Relaxed structures: CdZnTe2

In CdZnTe2, every Cd atom was replaced by Sn, Hg or Pb. Each began in the structure of CdZnTe2, and the atoms and the lattice relaxed within its symmetry.

PbZnTe2 (P63mc), held on the lattice of CdZnTe2, relaxed in PBE (VASP):
{"group": "P6_3mc", "cell": {"a": 4.517, "c": 14.861}, "sites": [["Pb", "2b", "1/3", "2/3", 0.741], ["Te", "2a", 0, 0, 0.3381], ["Te", "2b", "1/3", "2/3", 0.5303], ["Zn", "2a", 0, 0, 0.0156]]}
